Relaxed structures: Zr3Ag

The amount of Sc in strained Zr3Ag was varied, by putting it in place of one Zr atom (site 1 of 2) in cells of 32, 16 and 8 atoms. In each cell the atoms and the lattice normal to the strained plane relaxed.

Zr3Ag (P4/mmm), under -1% of biaxial strain in the (001) plane, relaxed in PBE (GPAW):
{"group": "P4/mmm", "cell": {"a": 4.301, "c": 4.534}, "sites": [["Ag", "1a", 0, 0, 0], ["Zr", "1c", 0.5, 0.5, 0], ["Zr", "2e", 0, 0.5, 0.5]]}

Zr3Ag (P4/mmm), under -1% of biaxial strain in the (001) plane, relaxed in r2SCAN (VASP):
{"group": "P4/mmm", "cell": {"a": 4.301, "c": 4.523}, "sites": [["Ag", "1a", 0, 0, 0], ["Zr", "1c", 0.5, 0.5, 0], ["Zr", "2e", 0, 0.5, 0.5]]}

Sc substituting for Zr (site 1 of 2) in Zr3Ag (P4/mmm), under -1% of biaxial strain in the (001) plane, 4.17% Sc, relaxed in PBEsol (VASP):
{"group": "I4/mmm", "cell": {"a": 12.164, "c": 8.816}, "sites": [["Ag", "8i", 0, 0.2471, 0], ["Ag", "8j", 0, 0.2505, 0.5], ["Sc", "2a", 0, 0, 0], ["Zr", "2b", 0, 0, 0.5], ["Zr", "4c", 0, 0.5, 0], ["Zr", "8h", 0.2493, 0.2493, 0], ["Zr", "16k", 0.125, 0.375, 0.25], ["Zr", "16m", 0.1255, 0.1255, 0.2531]]}

Sc substituting for Zr (site 1 of 2) in Zr3Ag (P4/mmm), under -1% of biaxial strain in the (001) plane, 8.33% Sc, relaxed in PBEsol (VASP):
{"group": "I4/mmm", "cell": {"a": 8.602, "c": 8.831}, "sites": [["Ag", "8h", 0.2445, 0.2445, 0.5], ["Sc", "2b", 0, 0, 0.5], ["Zr", "2a", 0, 0, 0], ["Zr", "4c", 0, 0.5, 0], ["Zr", "16n", 0, 0.2504, 0.2438]]}

Sc substituting for Zr (site 1 of 2) in Zr3Ag (P4/mmm), under -1% of biaxial strain in the (001) plane, 16.7% Sc, relaxed in PBEsol (VASP):
{"group": "I4/mmm", "cell": {"a": 6.082, "c": 8.859}, "sites": [["Ag", "4c", 0, 0.5, 0], ["Sc", "2a", 0, 0, 0], ["Zr", "2b", 0, 0, 0.5], ["Zr", "8f", 0.25, 0.25, 0.25]]}

Sc substituting for Zr (site 1 of 2) in Zr3Ag (P4/mmm), under -1% of biaxial strain in the (001) plane, 16.7% Sc, relaxed in PBE (GPAW):
{"group": "I4/mmm", "cell": {"a": 6.082, "c": 9.133}, "sites": [["Ag", "4c", 0, 0.5, 0], ["Sc", "2a", 0, 0, 0], ["Zr", "2b", 0, 0, 0.5], ["Zr", "8f", 0.25, 0.25, 0.25]]}

Sc substituting for Zr (site 1 of 2) in Zr3Ag (P4/mmm), under -1% of biaxial strain in the (001) plane, 16.7% Sc, relaxed in r2SCAN (VASP):
{"group": "I4/mmm", "cell": {"a": 6.082, "c": 9.119}, "sites": [["Ag", "4c", 0, 0.5, 0], ["Sc", "2a", 0, 0, 0], ["Zr", "2b", 0, 0, 0.5], ["Zr", "8f", 0.25, 0.25, 0.25]]}
